Relaxed structures: Sc4Pt2Ag

Films of Sc4Pt2Ag with (0001) faces were cut to different thicknesses. Each has the bulk's composition, and bare surfaces. Indices refer to the conventional cell of the ordered crystal (R-3m). The in-plane lattice was held at the bulk's, and all atoms relaxed.

Sc4Pt2Ag (R-3m), relaxed in r2SCAN (VASP):
{"group": "R-3m", "cell": {"a": 4.664, "c": 22.407}, "sites": [["Ag", "3a", 0, 0, 0], ["Pt", "6c", 0, 0, 0.2513], ["Sc", "6c", 0, 0, 0.1292], ["Sc", "6c", 0, 0, 0.3806]]}

The (0001) surface of Sc4Pt2Ag (R-3m), 7.4 Å film, relaxed in r2SCAN (VASP):
7
Lattice="4.6638 0 0 -2.3319 4.039 0 0 0 18.7422" pbc="T T F"
Sc 2.332 1.346 6.537
Pt 0 0 7.594
Sc 0 2.693 8.335
Ag 2.332 1.346 9.371
Sc 0 0 10.407
Pt 0 2.693 11.148
Sc 2.332 1.346 12.206

The (0001) surface of Sc4Pt2Ag (R-3m), 7.4 Å film, relaxed in PBEsol (VASP):
7
Lattice="4.6234 0 0 -2.3117 4.004 0 0 0 18.7422" pbc="T T F"
Sc 2.312 1.335 6.562
Pt 0 0 7.617
Sc 0 2.669 8.342
Ag 2.312 1.335 9.371
Sc 0 0 10.4
Pt 0 2.669 11.125
Sc 2.312 1.335 12.18

The (0001) surface of Sc4Pt2Ag (R-3m), 14.8 Å film, relaxed in r2SCAN (VASP):
14
Lattice="4.6638 0 0 -2.3319 4.039 0 0 0 26.134" pbc="T T F"
Sc 2.332 1.346 6.488
Pt 0 0 7.561
Sc 0 2.693 8.271
Ag 2.332 1.346 9.308
Sc 0 0 10.358
Pt 0 2.693 11.176
Sc 2.332 1.346 12.215
Sc 0 2.693 13.919
Pt 2.332 1.346 14.958
Sc 0 0 15.776
Ag 0 2.693 16.826
Sc 2.332 1.346 17.863
Pt 0 0 18.573
Sc 0 2.693 19.646

The (0001) surface of Sc4Pt2Ag (R-3m), 14.8 Å film, relaxed in PBEsol (VASP):
14
Lattice="4.6234 0 0 -2.3117 4.004 0 0 0 26.134" pbc="T T F"
Sc 2.312 1.335 6.548
Pt 0 0 7.617
Sc 0 2.669 8.314
Ag 2.312 1.335 9.345
Sc 0 0 10.393
Pt 0 2.669 11.182
Sc 2.312 1.335 12.228
Sc 0 2.669 13.906
Pt 2.312 1.335 14.952
Sc 0 0 15.741
Ag 0 2.669 16.789
Sc 2.312 1.335 17.82
Pt 0 0 18.517
Sc 0 2.669 19.586

The (0001) surface of Sc4Pt2Ag (R-3m), 22.2 Å film, relaxed in r2SCAN (VASP):
21
Lattice="4.6638 0 0 -2.3319 4.039 0 0 0 33.5258" pbc="T T F"
Sc 2.332 1.346 6.465
Pt 0 0 7.536
Sc 0 2.693 8.244
Ag 2.332 1.346 9.279
Sc 0 0 10.333
Pt 0 2.693 11.149
Sc 2.332 1.346 12.185
Sc 0 2.693 13.875
Pt 2.332 1.346 14.93
Sc 0 0 15.709
Ag 0 2.693 16.763
Sc 2.332 1.346 17.817
Pt 0 0 18.595
Sc 0 2.693 19.651
Sc 0 0 21.34
Pt 0 2.693 22.377
Sc 2.332 1.346 23.193
Ag 0 0 24.247
Sc 0 2.693 25.282
Pt 2.332 1.346 25.99
Sc 0 0 27.061

The (0001) surface of Sc4Pt2Ag (R-3m), 22.2 Å film, relaxed in PBEsol (VASP):
21
Lattice="4.6234 0 0 -2.3117 4.004 0 0 0 33.5258" pbc="T T F"
Sc 2.312 1.335 6.545
Pt 0 0 7.61
Sc 0 2.669 8.309
Ag 2.312 1.335 9.344
Sc 0 0 10.393
Pt 0 2.669 11.172
Sc 2.312 1.335 12.226
Sc 0 2.669 13.892
Pt 2.312 1.335 14.952
Sc 0 0 15.707
Ag 0 2.669 16.763
Sc 2.312 1.335 17.819
Pt 0 0 18.574
Sc 0 2.669 19.634
Sc 0 0 21.3
Pt 0 2.669 22.353
Sc 2.312 1.335 23.133
Ag 0 0 24.182
Sc 0 2.669 25.216
Pt 2.312 1.335 25.916
Sc 0 0 26.98
